Relaxed structures: Mg2Si

Biaxial strain was applied to Mg2Si in the (111) plane. Positive strain is tensile. The atoms and the rest of the lattice relaxed, so that the only stress is the imposed one.

Mg2Si (Fm-3m), relaxed in N12 (VASP):
{"group": "Fm-3m", "cell": {"a": 6.201}, "sites": [["Mg", "8c", 0.25, 0.25, 0.25], ["Si", "4a", 0, 0, 0]]}

Mg2Si (Fm-3m), relaxed in AM05 (Quantum ESPRESSO):
{"group": "Fm-3m", "cell": {"a": 6.328}, "sites": [["Mg", "8c", 0.25, 0.25, 0.25], ["Si", "4a", 0, 0, 0]]}

Mg2Si (Fm-3m), relaxed in r2SCAN0 (VASP):
{"group": "Fm-3m", "cell": {"a": 6.309}, "sites": [["Mg", "8c", 0.25, 0.25, 0.25], ["Si", "4a", 0, 0, 0]]}

Mg2Si (Fm-3m), relaxed in PBEsol+D3(BJ) (SIESTA):
{"group": "Fm-3m", "cell": {"a": 6.285}, "sites": [["Mg", "8c", 0.25, 0.25, 0.25], ["Si", "4a", 0, 0, 0]]}

Mg2Si (Fm-3m), -2% biaxial strain in the (111) plane, relaxed in r2SCAN (VASP):
{"group": "R-3m", "cell": {"a": 4.385, "c": 11.051}, "sites": [["Mg", "6c", 0, 0, 0.2493], ["Si", "3a", 0, 0, 0]]}

Mg2Si (Fm-3m), -2% biaxial strain in the (111) plane, relaxed in PBEsol (VASP):
{"group": "R-3m", "cell": {"a": 4.383, "c": 11.053}, "sites": [["Mg", "6c", 0, 0, 0.2491], ["Si", "3a", 0, 0, 0]]}

Mg2Si (Fm-3m), -2% biaxial strain in the (111) plane, relaxed in N12 (VASP):
{"group": "R-3m", "cell": {"a": 4.297, "c": 10.843}, "sites": [["Mg", "6c", 0, 0, 0.2487], ["Si", "3a", 0, 0, 0]]}

Mg2Si (Fm-3m), -2% biaxial strain in the (111) plane, relaxed in AM05 (Quantum ESPRESSO):
{"group": "R-3m", "cell": {"a": 4.385, "c": 11.058}, "sites": [["Mg", "6c", 0, 0, 0.2491], ["Si", "3a", 0, 0, 0]]}

Mg2Si (Fm-3m), -2% biaxial strain in the (111) plane, relaxed in LAK (VASP):
{"group": "R-3m", "cell": {"a": 4.376, "c": 11.022}, "sites": [["Mg", "6c", 0, 0, 0.2492], ["Si", "3a", 0, 0, 0]]}

Mg2Si (Fm-3m), -2% biaxial strain in the (111) plane, relaxed in r2SCAN0 (VASP):
{"group": "R-3m", "cell": {"a": 4.372, "c": 11.018}, "sites": [["Mg", "6c", 0, 0, 0.2493], ["Si", "3a", 0, 0, 0]]}

Mg2Si (Fm-3m), -2% biaxial strain in the (111) plane, relaxed in PBEsol+D3(BJ) (SIESTA):
{"group": "R-3m", "cell": {"a": 4.356, "c": 10.988}, "sites": [["Mg", "6c", 0, 0, 0.249], ["Si", "3a", 0, 0, 0]]}

Mg2Si (Fm-3m), -1% biaxial strain in the (111) plane, relaxed in r2SCAN (VASP):
{"group": "R-3m", "cell": {"a": 4.43, "c": 11.004}, "sites": [["Mg", "6c", 0, 0, 0.2496], ["Si", "3a", 0, 0, 0]]}

Mg2Si (Fm-3m), -1% biaxial strain in the (111) plane, relaxed in PBEsol (VASP):
{"group": "R-3m", "cell": {"a": 4.427, "c": 11.003}, "sites": [["Mg", "6c", 0, 0, 0.2496], ["Si", "3a", 0, 0, 0]]}

Mg2Si (Fm-3m), -1% biaxial strain in the (111) plane, relaxed in N12 (VASP):
{"group": "R-3m", "cell": {"a": 4.341, "c": 10.788}, "sites": [["Mg", "6c", 0, 0, 0.2494], ["Si", "3a", 0, 0, 0]]}

Mg2Si (Fm-3m), -1% biaxial strain in the (111) plane, relaxed in AM05 (Quantum ESPRESSO):
{"group": "R-3m", "cell": {"a": 4.43, "c": 11.009}, "sites": [["Mg", "6c", 0, 0, 0.2496], ["Si", "3a", 0, 0, 0]]}

Mg2Si (Fm-3m), -1% biaxial strain in the (111) plane, relaxed in LAK (VASP):
{"group": "R-3m", "cell": {"a": 4.42, "c": 10.978}, "sites": [["Mg", "6c", 0, 0, 0.2496], ["Si", "3a", 0, 0, 0]]}

Mg2Si (Fm-3m), -1% biaxial strain in the (111) plane, relaxed in r2SCAN0 (VASP):
{"group": "R-3m", "cell": {"a": 4.417, "c": 10.972}, "sites": [["Mg", "6c", 0, 0, 0.2496], ["Si", "3a", 0, 0, 0]]}

Mg2Si (Fm-3m), -1% biaxial strain in the (111) plane, relaxed in PBEsol+D3(BJ) (SIESTA):
{"group": "R-3m", "cell": {"a": 4.4, "c": 10.938}, "sites": [["Mg", "6c", 0, 0, 0.2494], ["Si", "3a", 0, 0, 0]]}

Mg2Si (Fm-3m), +1% biaxial strain in the (111) plane, relaxed in r2SCAN (VASP):
{"group": "R-3m", "cell": {"a": 4.519, "c": 10.917}, "sites": [["Mg", "6c", 0, 0, 0.2503], ["Si", "3a", 0, 0, 0]]}

Mg2Si (Fm-3m), +1% biaxial strain in the (111) plane, relaxed in PBEsol (VASP):
{"group": "R-3m", "cell": {"a": 4.517, "c": 10.908}, "sites": [["Mg", "6c", 0, 0, 0.2504], ["Si", "3a", 0, 0, 0]]}

Mg2Si (Fm-3m), +1% biaxial strain in the (111) plane, relaxed in N12 (VASP):
{"group": "R-3m", "cell": {"a": 4.429, "c": 10.692}, "sites": [["Mg", "6c", 0, 0, 0.2506], ["Si", "3a", 0, 0, 0]]}

Mg2Si (Fm-3m), +1% biaxial strain in the (111) plane, relaxed in AM05 (Quantum ESPRESSO):
{"group": "R-3m", "cell": {"a": 4.52, "c": 10.915}, "sites": [["Mg", "6c", 0, 0, 0.2504], ["Si", "3a", 0, 0, 0]]}

Mg2Si (Fm-3m), +1% biaxial strain in the (111) plane, relaxed in LAK (VASP):
{"group": "R-3m", "cell": {"a": 4.51, "c": 10.897}, "sites": [["Mg", "6c", 0, 0, 0.2503], ["Si", "3a", 0, 0, 0]]}

Mg2Si (Fm-3m), +1% biaxial strain in the (111) plane, relaxed in r2SCAN0 (VASP):
{"group": "R-3m", "cell": {"a": 4.506, "c": 10.886}, "sites": [["Mg", "6c", 0, 0, 0.2503], ["Si", "3a", 0, 0, 0]]}

Mg2Si (Fm-3m), +1% biaxial strain in the (111) plane, relaxed in PBEsol+D3(BJ) (SIESTA):
{"group": "R-3m", "cell": {"a": 4.489, "c": 10.845}, "sites": [["Mg", "6c", 0, 0, 0.2505], ["Si", "3a", 0, 0, 0]]}

Mg2Si (Fm-3m), +2% biaxial strain in the (111) plane, relaxed in r2SCAN (VASP):
{"group": "R-3m", "cell": {"a": 4.564, "c": 10.877}, "sites": [["Mg", "6c", 0, 0, 0.2507], ["Si", "3a", 0, 0, 0]]}

Mg2Si (Fm-3m), +2% biaxial strain in the (111) plane, relaxed in PBEsol (VASP):
{"group": "R-3m", "cell": {"a": 4.562, "c": 10.863}, "sites": [["Mg", "6c", 0, 0, 0.2509], ["Si", "3a", 0, 0, 0]]}

Mg2Si (Fm-3m), +2% biaxial strain in the (111) plane, relaxed in N12 (VASP):
{"group": "R-3m", "cell": {"a": 4.473, "c": 10.647}, "sites": [["Mg", "6c", 0, 0, 0.2513], ["Si", "3a", 0, 0, 0]]}

Mg2Si (Fm-3m), +2% biaxial strain in the (111) plane, relaxed in AM05 (Quantum ESPRESSO):
{"group": "R-3m", "cell": {"a": 4.564, "c": 10.87}, "sites": [["Mg", "6c", 0, 0, 0.2509], ["Si", "3a", 0, 0, 0]]}

Mg2Si (Fm-3m), +2% biaxial strain in the (111) plane, relaxed in LAK (VASP):
{"group": "R-3m", "cell": {"a": 4.554, "c": 10.859}, "sites": [["Mg", "6c", 0, 0, 0.2507], ["Si", "3a", 0, 0, 0]]}

Mg2Si (Fm-3m), +2% biaxial strain in the (111) plane, relaxed in r2SCAN0 (VASP):
{"group": "R-3m", "cell": {"a": 4.55, "c": 10.845}, "sites": [["Mg", "6c", 0, 0, 0.2507], ["Si", "3a", 0, 0, 0]]}

Mg2Si (Fm-3m), +2% biaxial strain in the (111) plane, relaxed in PBEsol+D3(BJ) (SIESTA):
{"group": "R-3m", "cell": {"a": 4.534, "c": 10.799}, "sites": [["Mg", "6c", 0, 0, 0.251], ["Si", "3a", 0, 0, 0]]}

Mg2Si (Fm-3m), +2% biaxial strain in the (111) plane, other dimensions held, relaxed in r2SCAN (VASP):
{"group": "R-3m", "cell": {"a": 4.564, "c": 10.96}, "sites": [["Mg", "6c", 0, 0, 0.2504], ["Si", "3a", 0, 0, 0]]}

Mg2Si (Fm-3m), +2% biaxial strain in the (111) plane, other dimensions held, relaxed in PBEsol (VASP):
{"group": "R-3m", "cell": {"a": 4.562, "c": 10.954}, "sites": [["Mg", "6c", 0, 0, 0.2505], ["Si", "3a", 0, 0, 0]]}

Mg2Si (Fm-3m), +2% biaxial strain in the (111) plane, other dimensions held, relaxed in N12 (VASP):
{"group": "R-3m", "cell": {"a": 4.473, "c": 10.741}, "sites": [["Mg", "6c", 0, 0, 0.2508], ["Si", "3a", 0, 0, 0]]}

Mg2Si (Fm-3m), +2% biaxial strain in the (111) plane, other dimensions held, relaxed in AM05 (Quantum ESPRESSO):
{"group": "R-3m", "cell": {"a": 4.564, "c": 10.961}, "sites": [["Mg", "6c", 0, 0, 0.2505], ["Si", "3a", 0, 0, 0]]}

Mg2Si (Fm-3m), +2% biaxial strain in the (111) plane, other dimensions held, relaxed in LAK (VASP):
{"group": "R-3m", "cell": {"a": 4.554, "c": 10.937}, "sites": [["Mg", "6c", 0, 0, 0.2504], ["Si", "3a", 0, 0, 0]]}

Mg2Si (Fm-3m), +2% biaxial strain in the (111) plane, other dimensions held, relaxed in r2SCAN0 (VASP):
{"group": "R-3m", "cell": {"a": 4.55, "c": 10.928}, "sites": [["Mg", "6c", 0, 0, 0.2504], ["Si", "3a", 0, 0, 0]]}

Mg2Si (Fm-3m), +2% biaxial strain in the (111) plane, other dimensions held, relaxed in PBEsol+D3(BJ) (SIESTA):
{"group": "R-3m", "cell": {"a": 4.534, "c": 10.887}, "sites": [["Mg", "6c", 0, 0, 0.2506], ["Si", "3a", 0, 0, 0]]}
